Relaxed structures: Rb2AgCrF6

A uniaxial stress strained Rb2AgCrF6 along [110]. Positive strain is tensile. Indices refer to the conventional cell of the ordered crystal (Fm-3m). The atoms and the rest of the lattice relaxed, so that the only stress is the imposed one.

Rb2AgCrF6 (Fm-3m), spin-polarized, relaxed in PBE (VASP):
{"group": "Fm-3m", "cell": {"a": 8.762}, "sites": [["Ag", "4b", 0, 0, 0.5], ["Cr", "4a", 0, 0, 0], ["F", "24e", 0, 0, 0.2216], ["Rb", "8c", 0.25, 0.25, 0.25]]}

Rb2AgCrF6 (Fm-3m), -1% uniaxial strain along [110], spin-polarized, relaxed in PBE (VASP):
{"group": "Immm", "cell": {"a": 6.134, "b": 6.222, "c": 8.789}, "sites": [["Ag", "2c", 0, 0, 0.5], ["Cr", "2a", 0, 0, 0], ["F", "4i", 0, 0, 0.2209], ["F", "8n", 0.2234, 0.2209, 0], ["Rb", "4j", 0, 0.5, 0.25]]}

Rb2AgCrF6 (Fm-3m), -2% uniaxial strain along [110], spin-polarized, relaxed in PBE (VASP):
{"group": "Immm", "cell": {"a": 6.072, "b": 6.248, "c": 8.817}, "sites": [["Ag", "2c", 0, 0, 0.5], ["Cr", "2a", 0, 0, 0], ["F", "4i", 0, 0, 0.2203], ["F", "8n", 0.2251, 0.2202, 0], ["Rb", "4j", 0, 0.5, 0.2499]]}

Rb2AgCrF6 (Fm-3m), -3% uniaxial strain along [110], spin-polarized, relaxed in PBE (VASP):
{"group": "Immm", "cell": {"a": 6.01, "b": 6.277, "c": 8.844}, "sites": [["Ag", "2c", 0, 0, 0.5], ["Cr", "2a", 0, 0, 0], ["F", "4i", 0, 0, 0.2196], ["F", "8n", 0.2269, 0.2195, 0], ["Rb", "4j", 0, 0.5, 0.2498]]}

Rb2AgCrF6 (Fm-3m), -3% uniaxial strain along [110], other dimensions held, spin-polarized, relaxed in PBE (VASP):
{"group": "Immm", "cell": {"a": 6.01, "b": 6.196, "c": 8.762}, "sites": [["Ag", "2c", 0, 0, 0.5], ["Cr", "2a", 0, 0, 0], ["F", "4i", 0, 0, 0.221], ["F", "8n", 0.2265, 0.2213, 0], ["Rb", "4j", 0, 0.5, 0.2495]]}
